Relaxed structures: CdZn6O7

The amount of N in CdZn6O7 was varied, by putting it in place of one O atom (site 1 of 4) in cells of 28 and 14 atoms. In each cell the atoms and the lattice relaxed.

CdZn6O7 (C2), relaxed in PBEsol:
{"group": "C2", "cell": {"a": 10.297, "b": 4.625, "c": 7.302, "beta": 98.23}, "sites": [["Cd", "2a", 0, 0.7153, 0], ["O", "2b", 0, 0.9545, 0.5], ["O", "4c", 0.074, 0.4434, 0.2344], ["O", "4c", 0.1544, 0.991, 0.9214], ["O", "4c", 0.2168, 0.464, 0.6427], ["Zn", "4c", 0.0742, 0.2132, 0.7045], ["Zn", "4c", 0.1445, 0.7133, 0.4326], ["Zn", "4c", 0.2145, 0.2153, 0.147]]}

CdZn6O7 (C2), relaxed in HISS:
{"group": "C2", "cell": {"a": 10.28, "b": 4.616, "c": 7.287, "beta": 98.21}, "sites": [["Cd", "2a", 0, 0.7154, 0], ["O", "2b", 0, 0.9549, 0.5], ["O", "4c", 0.0738, 0.4445, 0.2334], ["O", "4c", 0.1538, 0.9898, 0.9219], ["O", "4c", 0.2167, 0.4638, 0.6427], ["Zn", "4c", 0.0742, 0.2133, 0.705], ["Zn", "4c", 0.1443, 0.7127, 0.4327], ["Zn", "4c", 0.2145, 0.2159, 0.1471]]}

N substituting for O (site 1 of 4) in CdZn6O7 (C2), 7.14% N, spin-polarized, relaxed in HSE06:
28
Lattice="5.1778 -2.2819 0.0106 4.1724 2.3154 7.2998 -5.2289 -6.9593 0.0117" pbc="T T T"
N -1.775 -4.651 0.59
O 3.504 -2.339 0.578
Zn -3.169 -5.944 1.095
Zn 2.085 -3.62 1.084
O 0.434 -7.159 1.733
O 0.531 -2.579 1.714
Zn -1.043 -3.696 2.161
Zn 4.082 -1.303 2.16
O 2.573 -4.803 2.612
O 2.536 -0.155 2.621
Zn 1.035 -5.942 3.185
Zn 1.033 -1.332 3.156
O -0.527 -4.833 3.702
O 4.643 -2.496 3.656
Zn -2.105 -5.963 4.142
Zn 3.087 -3.635 4.143
O 1.556 -7.087 4.715
O 1.551 -2.491 4.674
Zn 5.244 -1.301 5.133
Zn 0.021 -3.644 5.189
O 3.59 -4.836 5.643
O 3.635 -0.251 5.569
Zn 2.114 -1.353 6.2
Zn 2.045 -5.928 6.258
O 5.85 -2.329 6.722
O 0.581 -4.696 6.762
Cd 4.209 -3.603 7.31
Cd 4.156 0.957 7.3

N substituting for O (site 1 of 4) in CdZn6O7 (C2), 7.14% N, spin-polarized, relaxed in PBEsol:
28
Lattice="5.1373 -2.2966 -0.0062 4.106 2.3073 7.2334 -5.1565 -6.9324 0.017" pbc="T T T"
Cd -0.018 -5.9 0.015
Cd -0.011 -1.339 0.004
N -1.684 -4.656 0.576
O 3.46 -2.35 0.564
Zn -3.064 -5.902 1.074
Zn 2.043 -3.631 1.062
O 0.488 -7.192 1.706
O 0.515 -2.574 1.713
Zn -1.084 -3.669 2.117
Zn 4.055 -1.319 2.129
O 2.537 -4.776 2.599
O 2.519 -0.166 2.583
Zn 1.02 -5.936 3.13
Zn 1.023 -1.323 3.136
O -0.523 -4.813 3.646
O 4.605 -2.507 3.616
Zn -2.086 -5.936 4.103
Zn 3.057 -3.63 4.118
O 1.549 -2.469 4.649
O 1.545 -7.079 4.657
Zn 0.032 -3.634 5.128
Zn 5.178 -1.315 5.09
O 3.583 -0.25 5.51
O 3.574 -4.872 5.554
Zn 2.035 -5.926 6.187
Zn 2.089 -1.349 6.203
O 5.787 -2.348 6.647
O 0.596 -4.676 6.693

N substituting for O (site 1 of 4) in CdZn6O7 (C2), 7.14% N, spin-polarized, relaxed in r2SCAN:
28
Lattice="5.163 -2.2702 0.0102 4.158 2.2994 7.272 -5.212 -6.9194 0.015" pbc="T T T"
Cd 0.025 -5.863 0.019
N -1.757 -4.63 0.587
O 3.484 -2.319 0.58
Zn -3.156 -5.885 1.094
Zn 2.077 -3.605 1.077
O 0.428 -7.128 1.742
O 0.525 -2.581 1.717
Zn -1.051 -3.694 2.149
Zn 4.061 -1.295 2.158
O 2.567 -4.783 2.6
O 2.521 -0.147 2.607
Zn 1.029 -1.323 3.14
Zn 1.031 -5.908 3.176
O 4.626 -2.489 3.639
O -0.526 -4.807 3.696
Zn -2.1 -5.931 4.132
Zn 3.077 -3.62 4.127
O 1.555 -7.045 4.702
O 1.549 -2.477 4.653
Zn 5.236 -1.3 5.107
Zn 0.022 -3.618 5.172
O 3.624 -0.265 5.539
O 3.579 -4.817 5.615
Zn 2.039 -5.892 6.24
Zn 2.112 -1.366 6.191
O 0.586 -4.657 6.743
O 5.858 -2.315 6.684
Cd 4.141 0.948 7.272

N substituting for O (site 1 of 4) in CdZn6O7 (C2), 7.14% N, spin-polarized, relaxed in HISS:
28
Lattice="5.137 -2.2746 0.012 4.1418 2.3088 7.2531 -5.1851 -6.9313 0.006" pbc="T T T"
N -1.761 -4.619 0.587
O 3.477 -2.33 0.574
Zn -3.129 -5.938 1.08
Zn 2.065 -3.604 1.079
O 0.446 -7.14 1.716
O 0.529 -2.557 1.704
Zn -1.035 -3.663 2.146
Zn 4.058 -1.304 2.147
O 2.548 -4.775 2.599
O 2.525 -0.16 2.606
Zn 1.028 -1.324 3.14
Zn 1.03 -5.922 3.159
O 4.609 -2.486 3.637
O -0.519 -4.813 3.667
Zn -2.083 -5.936 4.105
Zn 3.061 -3.618 4.116
O 1.541 -2.474 4.65
O 1.546 -7.062 4.679
Zn 0.025 -3.632 5.145
Zn 5.201 -1.295 5.103
O 3.609 -0.239 5.533
O 3.564 -4.823 5.597
Zn 2.031 -5.909 6.209
Zn 2.098 -1.329 6.158
O 0.581 -4.678 6.708
O 5.79 -2.317 6.686
Cd 4.184 -3.614 7.255
Cd 4.125 0.958 7.252

N substituting for O (site 1 of 4) in CdZn6O7 (C2), 14.3% N, spin-polarized, relaxed in HSE06:
14
Lattice="-0.0351 -4.6716 0.0164 5.1612 2.3748 0.0331 -0.9703 -0.0335 7.3069" pbc="T T T"
Cd 0.023 -1.421 0.005
N 3.423 -2.304 0.612
Zn 2.122 0.984 1.084
O 0.545 -2.583 1.741
Zn 4.125 -1.342 2.184
O 2.578 -0.165 2.643
Zn 1.071 -1.338 3.19
O -0.483 -0.205 3.674
Zn 3.118 1.02 4.149
O 1.562 -2.497 4.716
Zn 0.043 -3.688 5.173
O 3.603 -0.213 5.619
Zn 2.097 -1.343 6.253
O 0.615 -0.071 6.752

N substituting for O (site 1 of 4) in CdZn6O7 (C2), 14.3% N, spin-polarized, relaxed in PBEsol:
14
Lattice="-0.0078 -4.6187 0.0077 5.1255 2.318 -0.0033 -1.0234 -0.0137 7.2599" pbc="T T T"
Cd 5.097 0.995 0.01
N 3.452 -2.337 0.569
Zn 2.094 1.004 1.059
O 0.524 -2.589 1.712
Zn 4.045 -1.356 2.115
O 2.532 -0.162 2.607
Zn 1.026 -1.323 3.136
O -0.511 -0.197 3.645
Zn 3.061 0.995 4.115
O 1.548 -2.461 4.658
Zn 0.041 -3.636 5.134
O 3.571 -0.252 5.539
Zn 2.075 -1.349 6.226
O 0.623 -0.062 6.689

N substituting for O (site 1 of 4) in CdZn6O7 (C2), 14.3% N, spin-polarized, relaxed in r2SCAN:
14
Lattice="-0.0358 -4.6556 0.0209 5.1365 2.3676 0.0414 -0.9501 -0.0409 7.2615" pbc="T T T"
Cd 0.007 -1.407 0.02
N 3.417 -2.303 0.612
Zn 2.126 0.994 1.073
O 0.553 -2.592 1.753
Zn 4.105 -1.353 2.165
O 2.576 -0.167 2.625
Zn 1.075 -1.332 3.178
O -0.476 -0.207 3.649
Zn 3.109 1.013 4.129
O 1.563 -2.488 4.697
Zn 0.052 -3.677 5.143
O 3.587 -0.224 5.585
Zn 2.095 -1.35 6.241
O 0.631 -0.065 6.709

N substituting for O (site 1 of 4) in CdZn6O7 (C2), 14.3% N, spin-polarized, relaxed in HISS:
14
Lattice="-0.0372 -4.6335 0.015 5.1392 2.358 0.0265 -0.976 -0.0317 7.2694" pbc="T T T"
N 3.394 -2.281 0.608
Zn 2.101 0.978 1.081
O 0.526 -2.558 1.728
Zn 4.1 -1.326 2.174
O 2.556 -0.162 2.628
Zn 1.058 -1.328 3.169
O -0.487 -0.206 3.658
Zn 3.1 1.012 4.122
O 1.55 -2.476 4.687
Zn 0.04 -3.659 5.144
O 3.586 -0.209 5.586
Zn 2.087 -1.327 6.207
O 0.613 -0.069 6.715
Cd -0.94 -1.438 7.266
